CdZnCrO4 (P4322)

The starting structure is that of Zn2TiO4 (P4322), with Ti replaced by Cr, and the Zn on one of its sites replaced by Cd.

VASP relaxed the atoms and the lattice in PBE+U, with PBE PAW potentials (O, Cr_pv, Zn, Cd), a 520 eV cutoff, Gaussian smearing of 0.05 eV, U = 3.7 eV on Cr d and 4×4×3 k-points along the computed cell's own vectors. r2SCAN was run once at that geometry, with no U, from the same starting spins. Its potential for Cr has the 3p shell in the core. The spins are collinear and spin–orbit coupling is left out, so no moment has an orbital part. An atom's moment is the part within a sphere round it, so the atoms' moments needn't add up to the cell's. In a test, such moments on V to Ni lay typically 0.2 to 0.4 μB from measured ordered moments. In a test, a search of spin orders like the one below ended with antiparallel spins for three in four known antiferromagnets, and with parallel ones for seven in eight ferromagnets.

Computing times, on virtual CPUs of a shared Intel Xeon server
Method | k-points | Work | Runs | Total CPU time
PBE+U (VASP) | 4×4×3 | 1 cell of 28 atoms, relaxed | 7 | 3.9 h
r2SCAN (VASP) | 4×4×3 | 1 cell of 28 atoms, fixed geometry | 1 | 64 min
A total includes any relaxation, mostly from another method's geometry, and further runs for band edges, spin states, other properties or references, whose cells and meshes can differ.

The PBE+U formation energy is against the pure elements, each relaxed by the same method but with no U on Cr. It includes the fitted corrections of Wang et al. (2021) that the Materials Project uses: −0.687 eV for each O and −1.999 eV for each Cr. In a test on known compounds, such values lay typically 0.05 eV per atom from measured enthalpies, and over 0.18 in one case of ten. It doesn't show whether the crystal is stable against other compounds.

The crystal is tetragonal, P4322 (No. 95), with a = 6.281 Å, c = 8.489 Å. These and the sites are of the conventional cell, and the computed one has 28 atoms.

Element | Site | Position | Spin moment in PBE+U (μB) | Spin moment in r2SCAN (μB)
O | 8d | 0.2843, 0.4883, 0.0240 | −0.08 | −0.10
O | 8d | 0.0291, 0.2863, 0.2722 | −0.03 | −0.04
Cr | 4b | 1/2, 0.2480, 0 | 2.20 | 2.23
Zn | 4c | 0.2591, 0.2591, 0.6250 | 0.00 | 0.00
Cd | 4a | 0, 0.2488, 0 | 0.00 | 0.00

Net spin moment of the 28-atom cell: PBE+U gives 8.00 μB, r2SCAN gives 8.00 μB
Formation energy: PBE+U gives −1.714 eV/atom
Volume: PBE+U gives 11.96 Å³ per atom

In PBE+U the state given has parallel spins, and a gap at the computed k-points. Its spins started with sizes of 4 μB on Cr. The crystal was first relaxed from a start with parallel spins, and two other patterns of signs were then tried at that geometry. The first state is the one given. The nearest other had antiparallel spins that don't cancel, with a net moment of 4.00 μB for this cell, and lay 9 meV per atom of Cr above it. So small a difference leaves the true order open. The relaxation kept the symmetry of the atoms and their starting spins. Any distortions of under 0.02 Å were then averaged out.